Relaxed structures: Ca3LaSe4

In Ca3LaSe4, every Se atom was replaced by S or Te. Each began in the structure of Ca3LaSe4, and the atoms and the lattice relaxed within its symmetry.

Ca3LaS4 (Cmmm), relaxed in PBEsol (VASP):
{"group": "Cmmm", "cell": {"a": 8.045, "b": 11.366, "c": 4.006}, "sites": [["Ca", "2a", 0, 0, 0], ["Ca", "4f", 0.25, 0.25, 0.5], ["La", "2b", 0, 0.5, 0], ["S", "4h", 0.2432, 0, 0.5], ["S", "4i", 0, 0.2476, 0]]}

Ca3LaTe4 (Cmmm), relaxed in PBEsol (VASP):
{"group": "Cmmm", "cell": {"a": 8.95, "b": 12.633, "c": 4.449}, "sites": [["Ca", "2a", 0, 0, 0], ["Ca", "4f", 0.25, 0.25, 0.5], ["La", "2b", 0, 0.5, 0], ["Te", "4h", 0.2439, 0, 0.5], ["Te", "4i", 0, 0.2474, 0]]}

Ca3LaTe4 (Cmmm), held on the lattice of Ca3LaSe4, relaxed in r2SCAN (VASP):
{"group": "Cmmm", "cell": {"a": 8.483, "b": 11.975, "c": 4.215}, "sites": [["Ca", "2a", 0, 0, 0], ["Ca", "4f", 0.25, 0.25, 0.5], ["La", "2b", 0, 0.5, 0], ["Te", "4h", 0.2394, 0, 0.5], ["Te", "4i", 0, 0.2451, 0]]}

Ca3LaTe4 (Cmmm), held on the lattice of Ca3LaSe4, relaxed in PBEsol (VASP):
{"group": "Cmmm", "cell": {"a": 8.372, "b": 11.823, "c": 4.166}, "sites": [["Ca", "2a", 0, 0, 0], ["Ca", "4f", 0.25, 0.25, 0.5], ["La", "2b", 0, 0.5, 0], ["Te", "4h", 0.2389, 0, 0.5], ["Te", "4i", 0, 0.2448, 0]]}
